Relaxed structures: WMoS3Se

In WMoS3Se, every Mo atom was replaced by Ti, V, Zr or Re. Each began in the structure of WMoS3Se, and the atoms and the lattice relaxed within its symmetry.

WTiS3Se (P3m1), relaxed in PBE+D3(BJ) (VASP):
{"group": "P3m1", "cell": {"a": 3.24, "c": 24.287}, "sites": [["S", "1a", 0, 0, 0.0603], ["S", "1a", 0, 0, 0.1873], ["S", "1b", "1/3", "2/3", 0.3072], ["S", "1b", "1/3", "2/3", 0.4344], ["S", "1b", "1/3", "2/3", 0.8165], ["S", "1b", "1/3", "2/3", 0.9416], ["Se", "1a", 0, 0, 0.5569], ["Se", "1a", 0, 0, 0.6957], ["Ti", "1a", 0, 0, 0.8789], ["Ti", "1b", "1/3", "2/3", 0.6265], ["W", "1a", 0, 0, 0.3708], ["W", "1b", "1/3", "2/3", 0.1238]]}

WReS3Se (P3m1), unstable to distortion according to a learned potential, relaxed in PBE+D3(BJ) (VASP):
{"group": "P3m1", "cell": {"a": 3.157, "c": 24.544}, "sites": [["Re", "1a", 0, 0, 0.8795], ["Re", "1b", "1/3", "2/3", 0.6267], ["S", "1a", 0, 0, 0.0592], ["S", "1a", 0, 0, 0.1876], ["S", "1b", "1/3", "2/3", 0.3063], ["S", "1b", "1/3", "2/3", 0.4347], ["S", "1b", "1/3", "2/3", 0.8152], ["S", "1b", "1/3", "2/3", 0.9422], ["Se", "1a", 0, 0, 0.5556], ["Se", "1a", 0, 0, 0.699], ["W", "1a", 0, 0, 0.3705], ["W", "1b", "1/3", "2/3", 0.1234]]}

WZrS3Se (P3m1), held on the lattice of WMoS3Se, relaxed in PBE+D3(BJ) (VASP):
{"group": "P3m1", "cell": {"a": 3.181, "c": 24.569}, "sites": [["S", "1a", 0, 0, 0.0629], ["S", "1a", 0, 0, 0.1899], ["S", "1b", "1/3", "2/3", 0.3031], ["S", "1b", "1/3", "2/3", 0.4301], ["S", "1b", "1/3", "2/3", 0.8145], ["S", "1b", "1/3", "2/3", 0.9512], ["Se", "1a", 0, 0, 0.5462], ["Se", "1a", 0, 0, 0.702], ["W", "1a", 0, 0, 0.3666], ["W", "1b", "1/3", "2/3", 0.1264], ["Zr", "1a", 0, 0, 0.883], ["Zr", "1b", "1/3", "2/3", 0.6242]]}
